Hexagonal ZrNbC2 from first principles

ZrNbC2 was built from TiNbC2 (P-6m2; itself made from NbN by substitution) by replacing Ti by Zr.

PBE: plane-wave DFT (our DFT code), gave the structure
PET-OMat-S: machine-learned potential, relaxed for itself
r2SCAN: meta-GGA DFT (VASP), at the PBE geometry

Computing times, on virtual CPUs of a shared Intel Xeon (Granite Rapids) server
Method | k-points | One run
PBE (our DFT code) | 13×13×6 | 16 s on 1 CPU
r2SCAN (VASP) | 13×13×6 | not given
PET-OMat-S | n/a | under 1 s on 1 CPU
One run is the wall time to compute the 4-atom cell from scratch, at fixed geometry with those k-points, plus any analysis of its bands, orbitals and charges, which differs between methods.

A machine-learned potential finds that this structure, once disturbed, distorts and gains at least 18 meV per atom. The density of states is a broadened average over interpolated bands, and can be 20% or more from the value at the Fermi level itself. The formation energy's elemental references include diamond-cubic C. The Fermi velocity is from interpolated bands, which at times puts it 10 to 20% too low.

{"space_group": "P-6m2 (No. 187)", "abc_angstrom": [3.158, 3.158, 5.815], "angles": [90, 90, 120], "sites": [["C", "2h", 0.3333, 0.6667, 0.2369], ["Zr", "1f", 0.6667, 0.3333, 0.5], ["Nb", "1e", 0.6667, 0.3333, 0]]}

Property | PBE | PET-OMat-S | r2SCAN
Formation energy (eV/atom) | −0.176 | −0.136 | n/a
Volume per atom (Å³) | 12.55 | 12.65 | n/a
Density of states at E_F (states/eV per atom) | 0.70 | n/a | 0.59
Highest phonon at Γ (cm⁻¹) | 638 | 618 | n/a
Mean Fermi velocity (10⁵ m/s) | 2.9 | n/a | 3.2

It has no band gap in PBE, and the states at the Fermi level are mainly Nb d, Zr d and C p.

A sample of this composition has been made, with a cell that fits Fm-3m (Demirskyi et al., 2019).

At 0 K, PBE finds no imaginary vibration at the zone centre, though PET-OMat-S finds it unstable against strain.